Relaxed structures: Rb2MnI6

Films of Rb2MnI6 with (111) faces were cut to different thicknesses. Each has the bulk's composition, and bare surfaces. Indices refer to the conventional cell of the ordered crystal (Fm-3m). The in-plane lattice was held at the bulk's, and all atoms relaxed.

The (111) surface of Rb2MnI6 (Fm-3m), 6.4 Å film, spin-polarized, relaxed in r2SCAN:
9
Lattice="8.0216 0 0 -4.0108 6.9469 0 0 0 16.1936" pbc="T T F"
I -1.914 3.526 6.509
I 1.914 3.526 6.509
I 0 6.841 6.509
Rb 0 0 6.806
Mn 0 4.631 8.097
Rb 4.011 2.316 9.387
I 0 2.421 9.685
I -1.914 5.736 9.685
I 1.914 5.736 9.685

The (111) surface of Rb2MnI6 (Fm-3m), 6.4 Å film, spin-polarized, relaxed in PBEsol:
9
Lattice="7.8227 0 0 -3.9113 6.7746 0 0 0 16.1936" pbc="T T F"
I -1.875 3.434 6.542
I 1.875 3.434 6.542
I 0 6.681 6.542
Rb 0 0 6.807
Mn 0 4.516 8.097
Rb 3.911 2.258 9.387
I 0 2.352 9.652
I -1.875 5.599 9.652
I 1.875 5.599 9.652

The (111) surface of Rb2MnI6 (Fm-3m), 6.4 Å film, spin-polarized, relaxed in r2SCAN+rVV10:
9
Lattice="7.8867 0 0 -3.9434 6.8301 0 0 0 16.1936" pbc="T T F"
I -1.904 3.454 6.512
I 1.904 3.454 6.512
I 0 6.752 6.512
Rb 0 0 6.784
Mn 0 4.553 8.097
Rb 3.943 2.277 9.409
I 0 2.354 9.681
I -1.904 5.653 9.681
I 1.904 5.653 9.681

The (111) surface of Rb2MnI6 (Fm-3m), 12.8 Å film, spin-polarized, relaxed in r2SCAN:
18
Lattice="8.0216 0 0 -4.0108 6.9469 0 0 0 22.5808" pbc="T T F"
I -1.929 3.518 6.436
I 1.929 3.518 6.436
I 0 6.858 6.436
Rb 0 0 6.71
Mn 0 4.631 7.976
Rb 4.011 2.316 9.608
I 0 2.431 9.592
I -1.905 5.731 9.592
I 1.905 5.731 9.592
I 2.106 1.216 12.989
I 5.916 1.216 12.989
I 4.011 4.516 12.989
Rb 0 4.631 12.973
Mn 4.011 2.316 14.605
Rb 0 0 15.871
I 4.011 0.089 16.145
I 2.082 3.429 16.145
I 5.939 3.429 16.145

The (111) surface of Rb2MnI6 (Fm-3m), 12.8 Å film, spin-polarized, relaxed in PBEsol:
18
Lattice="7.8227 0 0 -3.9113 6.7746 0 0 0 22.5808" pbc="T T F"
I -1.89 3.425 6.55
I 1.89 3.425 6.55
I 0 6.698 6.55
Rb 0 0 6.796
Mn 0 4.516 8.057
Rb 3.911 2.258 9.648
I 0 2.362 9.643
I -1.866 5.594 9.643
I 1.866 5.594 9.643
I 2.046 1.181 12.938
I 5.777 1.181 12.938
I 3.911 4.413 12.938
Rb 0 4.516 12.933
Mn 3.911 2.258 14.523
Rb 0 0 15.785
I 3.911 0.076 16.031
I 2.022 3.349 16.031
I 5.801 3.349 16.031

The (111) surface of Rb2MnI6 (Fm-3m), 12.8 Å film, spin-polarized, relaxed in r2SCAN+rVV10:
18
Lattice="7.8867 0 0 -3.9434 6.8301 0 0 0 22.5808" pbc="T T F"
I -1.92 3.445 6.489
I 1.92 3.445 6.489
I 0 6.771 6.489
Rb 0 0 6.742
Mn 0 4.553 8.023
Rb 3.943 2.277 9.647
I 0 2.366 9.636
I -1.894 5.647 9.636
I 1.894 5.647 9.636
I 2.049 1.183 12.945
I 5.837 1.183 12.945
I 3.943 4.464 12.945
Rb 0 4.553 12.933
Mn 3.943 2.277 14.558
Rb 0 0 15.839
I 3.943 0.06 16.092
I 2.023 3.385 16.092
I 5.863 3.385 16.092

The (111) surface of Rb2MnI6 (Fm-3m), 19.2 Å film, spin-polarized, relaxed in r2SCAN:
27
Lattice="8.0216 0 0 -4.0108 6.9469 0 0 0 28.968" pbc="T T F"
I -1.929 3.517 6.353
I 1.929 3.517 6.353
I 0 6.859 6.353
Rb 0 0 6.626
Mn 0 4.631 7.891
Rb 4.011 2.316 9.539
I 0 2.431 9.509
I -1.905 5.731 9.509
I 1.905 5.731 9.509
I 2.092 1.208 12.915
I 5.93 1.208 12.915
I 4.011 4.531 12.915
Rb 0 4.631 12.86
Mn 4.011 2.316 14.484
Rb 0 0 16.108
I 4.011 0.1 16.053
I 2.092 3.424 16.053
I 5.93 3.424 16.053
Rb 4.011 2.316 19.429
I 0 2.2 19.459
I -2.105 5.847 19.459
I 2.105 5.847 19.459
Mn 0 0 21.077
Rb 0 4.631 22.342
I 1.929 1.114 22.615
I 6.092 1.114 22.615
I 4.011 4.719 22.615

The (111) surface of Rb2MnI6 (Fm-3m), 19.2 Å film, spin-polarized, relaxed in PBEsol:
27
Lattice="7.8227 0 0 -3.9113 6.7746 0 0 0 28.968" pbc="T T F"
I -1.89 3.425 6.548
I 1.89 3.425 6.548
I 0 6.699 6.548
Rb 0 0 6.793
Mn 0 4.516 8.053
I 0 2.362 9.64
I -1.866 5.594 9.64
I 1.866 5.594 9.64
Rb 3.911 2.258 9.657
I 2.031 1.173 12.947
I 5.791 1.173 12.947
I 3.911 4.429 12.947
Rb 0 4.516 12.904
Mn 3.911 2.258 14.484
I 3.911 0.087 16.021
I 2.031 3.344 16.021
I 5.791 3.344 16.021
Rb 0 0 16.064
I 0 2.154 19.328
Rb 3.911 2.258 19.311
I -2.046 5.697 19.328
I 2.046 5.697 19.328
Mn 0 0 20.915
Rb 0 4.516 22.175
I 1.89 1.091 22.42
I 5.932 1.091 22.42
I 3.911 4.592 22.42

The (111) surface of Rb2MnI6 (Fm-3m), 19.2 Å film, spin-polarized, relaxed in r2SCAN+rVV10:
27
Lattice="7.8867 0 0 -3.9434 6.8301 0 0 0 28.968" pbc="T T F"
I -1.933 3.437 6.501
I 1.933 3.437 6.501
I 0 6.785 6.501
Rb 0 0 6.752
Mn 0 4.553 8.029
Rb 3.943 2.277 9.653
I 0 2.361 9.66
I -1.898 5.649 9.66
I 1.898 5.649 9.66
I 2.015 1.164 12.912
I 5.871 1.164 12.912
I 3.943 4.503 12.912
Rb 0 4.553 12.901
Mn 3.943 2.277 14.484
Rb 0 0 16.067
I 3.943 0.05 16.056
I 2.015 3.39 16.056
I 5.871 3.39 16.056
I 0 2.192 19.308
Rb 3.943 2.277 19.315
I -2.045 5.734 19.308
I 2.045 5.734 19.308
Mn 0 0 20.939
Rb 0 4.553 22.216
I 1.933 1.116 22.467
I 5.954 1.116 22.467
I 3.943 4.598 22.467
